Relaxed structures: Ge2CO6

Shear strain was applied to Ge2CO6 between [010] and [100]. The strain is the decrease of the right angle between them, in hundredths of a radian. Indices refer to the conventional cell of the ordered crystal (C2). Only the atoms relaxed in the strained cells.

Ge2CO6 (C2), +1.5% shear strain between [010] and [100], relaxed in PBEsol:
9
Lattice="-2.4414 3.8255 -0.0001 2.4991 3.8626 -0.0001 -0.0002 -0.0212 -5.2758" pbc="T T T"
O 0.969 2.685 -5.114
O -0.586 3.997 -4.127
Ge -1.259 5.571 -3.62
O -0.301 1.298 -2.836
O -0.277 6.388 -2.442
Ge -1.292 2.088 -1.646
O -0.628 3.666 -1.129
O 0.986 4.961 -0.186
C 0.177 3.84 -0.004

Ge2CO6 (C2), +3% shear strain between [010] and [100], relaxed in PBEsol:
9
Lattice="-2.4126 3.807 -0.0001 2.5279 3.8811 -0.0001 -0.0003 -0.0212 -5.2758" pbc="T T T"
O 0.99 2.675 -5.126
O -0.535 3.996 -4.118
Ge -1.214 5.567 -3.615
O -0.285 1.307 -2.836
O -0.236 6.397 -2.442
Ge -1.281 2.084 -1.641
O -0.621 3.663 -1.118
O 1.023 4.95 -0.199
C 0.206 3.835 -0.009

Ge2CO6 (C2), +4.5% shear strain between [010] and [100], relaxed in PBEsol:
9
Lattice="-2.3838 3.7885 -0.0001 2.5568 3.8997 -0.0001 -0.0005 -0.0212 -5.2758" pbc="T T T"
O 1.012 2.667 -5.135
O -0.486 3.994 -4.11
Ge -1.169 5.563 -3.61
O -0.269 1.315 -2.836
O -0.196 6.406 -2.442
Ge -1.269 2.079 -1.636
O -0.61 3.659 -1.109
O 1.059 4.941 -0.212
C 0.235 3.831 -0.013
